Relaxed structures: Ge

In pure Ge, a fraction x of the Ge atoms was replaced by Si. Every composition used one cell of 12 atoms, and the atoms and the lattice relaxed.

Ge (P43212), relaxed in GAM (VASP):
{"group": "P4_32_12", "cell": {"a": 6.143, "c": 7.353}, "sites": [["Ge", "4a", 0.0851, 0.0851, 0], ["Ge", "8b", 0.127, 0.669, 0.9911]]}

SiGe2 (C2221), relaxed in r2SCAN (VASP):
{"group": "C222_1", "cell": {"a": 8.27, "b": 8.294, "c": 6.975}, "sites": [["Ge", "4a", 0.0865, 0.5, 0], ["Ge", "4b", 0, 0.0777, 0.75], ["Ge", "8c", 0.1064, 0.2712, 0.5085], ["Si", "8c", 0.2295, 0.1041, 0.2602]]}

SiGe2 (C2221), relaxed in PBEsol (GPAW):
{"group": "C222_1", "cell": {"a": 8.257, "b": 8.271, "c": 6.882}, "sites": [["Ge", "4a", 0.0908, 0.5, 0], ["Ge", "4b", 0, 0.0823, 0.75], ["Ge", "8c", 0.1039, 0.2712, 0.497], ["Si", "8c", 0.2297, 0.1015, 0.2487]]}

SiGe2 (C2221), relaxed in GAM (VASP):
{"group": "C222_1", "cell": {"a": 8.423, "b": 8.441, "c": 7.099}, "sites": [["Ge", "4a", 0.0895, 0.5, 0], ["Ge", "4b", 0, 0.0709, 0.75], ["Ge", "8c", 0.1073, 0.2699, 0.5122], ["Si", "8c", 0.2295, 0.1072, 0.2634]]}

Si2Ge (P43212), relaxed in r2SCAN (VASP):
{"group": "P4_32_12", "cell": {"a": 5.769, "c": 6.878}, "sites": [["Ge", "4a", 0.0799, 0.0799, 0], ["Si", "8b", 0.1216, 0.6622, 0.9882]]}

Si2Ge (P43212), relaxed in PBEsol (GPAW):
{"group": "P4_32_12", "cell": {"a": 5.755, "c": 6.768}, "sites": [["Ge", "4a", 0.0847, 0.0847, 0], ["Si", "8b", 0.1236, 0.6647, 0.0006]]}

Si2Ge (P43212), relaxed in GAM (VASP):
{"group": "P4_32_12", "cell": {"a": 5.791, "c": 6.89}, "sites": [["Ge", "4a", 0.0764, 0.0764, 0], ["Si", "8b", 0.1205, 0.657, 0.9865]]}

Si11Ge (C2), relaxed in r2SCAN (VASP):
{"group": "C2", "cell": {"a": 8.035, "b": 8.062, "c": 6.859, "beta": 90.29}, "sites": [["Ge", "2a", 0, 0.5796, 0], ["Si", "2b", 0, 0.42, 0.5], ["Si", "4c", 0.0789, 0.0009, 0.2502], ["Si", "4c", 0.1053, 0.7718, 0.7603], ["Si", "4c", 0.1055, 0.2303, 0.7348], ["Si", "4c", 0.2306, 0.604, 0.5142], ["Si", "4c", 0.2341, 0.3932, 0.9841]]}

Si11Ge (C2), relaxed in PBEsol (GPAW):
{"group": "C2", "cell": {"a": 8.002, "b": 8.033, "c": 6.752, "beta": 90.31}, "sites": [["Ge", "2a", 0, 0.5842, 0], ["Si", "2b", 0, 0.416, 0.5], ["Si", "4c", 0.0827, 0.0011, 0.2499], ["Si", "4c", 0.103, 0.7718, 0.7478], ["Si", "4c", 0.1032, 0.2307, 0.7458], ["Si", "4c", 0.2311, 0.6011, 0.5028], ["Si", "4c", 0.2349, 0.3952, 0.9953]]}

Si11Ge (C2), relaxed in GAM (VASP):
{"group": "C2", "cell": {"a": 7.965, "b": 8.006, "c": 6.859, "beta": 90.62}, "sites": [["Ge", "2a", 0, 0.5768, 0], ["Si", "2b", 0, 0.4222, 0.5], ["Si", "4c", 0.076, 0.0019, 0.2502], ["Si", "4c", 0.1054, 0.7716, 0.7621], ["Si", "4c", 0.1079, 0.2313, 0.7295], ["Si", "4c", 0.2315, 0.6053, 0.519], ["Si", "4c", 0.2388, 0.3905, 0.979]]}
